Relaxed structures: SiGe

In strained SiGe, one Si atom in 16 (next to 3 Ge and 1 Si) was replaced by B, Al or Ga. All runs used one cell of 32 atoms, in which the atoms and the lattice normal to the strained plane relaxed.

B substituting for Si (next to 3 Ge and 1 Si) in SiGe (R3m), under +2.4% of biaxial strain in the (0001) plane ({111} on the underlying cubic axes), 1 in 16, relaxed in PBEsol (GPAW):
32
Lattice="-0.0006 0.0003 9.4159 -8.0441 4.6443 -3.1379 -8.0445 -4.6443 3.139" pbc="T T T"
Si -4.036 2.33 -1.546
Si -6.009 1.2 -0.755
Ge -8.024 4.633 -0.722
Ge -8.028 -2.327 1.58
Si -4.038 -2.296 1.607
Ge -14.055 1.159 1.562
Ge -10.087 1.168 1.61
Ge -2.028 1.171 1.61
Ge -6.012 1.434 1.66
Si -7.818 4.513 1.693
Si -4.069 0.027 2.319
Ge -7.997 0.052 2.343
Si -9.956 3.505 2.319
B -6.071 3.505 2.335
Si -12.088 -0.04 2.384
Ge -6.061 3.499 4.467
Si -8.075 0.001 4.746
Ge -3.989 -0.025 4.72
Ge -10.043 3.472 4.719
Ge -12.292 -0.155 4.799
Si -8.01 2.31 5.426
Si -10.103 -1.134 5.458
Si -6.057 -1.145 5.47
Ge -12.087 2.255 5.482
Ge -4.062 2.345 5.455
Ge -8.031 2.304 7.839
Ge -10.017 -1.177 7.859
Ge -6.056 -1.137 7.887
Si -8.014 -2.419 8.595
Si -14.051 1.138 8.565
Si -10.081 1.174 8.609
Si -2.034 1.174 8.608

Al substituting for Si (next to 3 Ge and 1 Si) in SiGe (R3m), under +2.4% of biaxial strain in the (0001) plane ({111} on the underlying cubic axes), 1 in 16, relaxed in PBEsol (GPAW):
32
Lattice="-0.0018 0.001 9.5608 -8.0437 4.644 -3.185 -8.0449 -4.644 3.1879" pbc="T T T"
Si -12.062 2.305 -1.557
Ge -8.043 2.291 -1.569
Si -4.019 2.32 -1.544
Si -14.053 1.164 -0.794
Ge -5.995 1.134 1.593
Ge -14.05 1.175 1.619
Ge -10.065 1.182 1.592
Ge -2.044 1.18 1.589
Si -4.023 -0.051 2.36
Si -12.044 -0.019 2.375
Ge -8.035 -0.014 2.393
Ge -0.016 0.009 2.399
Al -6.069 3.504 2.355
Ge -12.025 -0.019 4.781
Si -8.029 0.006 4.816
Ge -4.042 -0.023 4.782
Si -0.067 0.039 4.808
Ge -6.059 3.498 4.819
Si -10.012 -1.134 5.548
Si -6.06 -1.147 5.556
Si -2.013 -1.133 5.55
Ge -12.05 2.321 5.581
Si -8.036 2.3 5.579
Ge -4.031 2.327 5.601
Ge -6.058 -1.162 7.965
Ge -10.046 -1.132 7.97
Ge -1.978 -1.139 7.972
Si -8.071 -2.334 8.738
Si -10.082 1.177 8.743
Si -6.007 1.151 8.747
Si -2.037 1.176 8.741
Ge -8.047 -2.361 11.16

Ga substituting for Si (next to 3 Ge and 1 Si) in SiGe (R3m), under +2.4% of biaxial strain in the (0001) plane ({111} on the underlying cubic axes), 1 in 16, relaxed in PBEsol (GPAW):
32
Lattice="-0.0009 0.0005 9.5524 -8.044 4.6442 -3.1832 -8.0446 -4.6442 3.1846" pbc="T T T"
Si -12.063 2.308 -1.556
Ge -8.042 2.292 -1.571
Si -4.02 2.321 -1.545
Ge -14.051 1.174 1.614
Ge -10.066 1.181 1.593
Ge -5.997 1.153 1.596
Ge -2.042 1.179 1.59
Si -12.048 -0.021 2.373
Ge -8.033 -0.009 2.39
Si -4.025 -0.045 2.358
Ge -0.013 0.008 2.399
Ga -6.07 3.505 2.355
Ge -12.042 -0.027 4.78
Si -8.031 0.005 4.811
Ge -4.038 -0.023 4.779
Si -0.046 0.027 4.807
Ge -6.058 3.497 4.8
Si -10.018 -1.136 5.543
Si -2.005 -1.134 5.545
Si -6.059 -1.147 5.55
Ge -12.053 2.317 5.574
Si -8.035 2.3 5.568
Ge -4.031 2.327 5.592
Ge -6.057 -1.161 7.961
Ge -10.043 -1.136 7.963
Ge -1.978 -1.142 7.965
Si -8.065 -2.341 8.729
Si -10.081 1.176 8.735
Si -6.006 1.156 8.741
Si -2.036 1.176 8.734
Si -14.054 1.165 8.753
Ge -8.045 -2.36 11.149
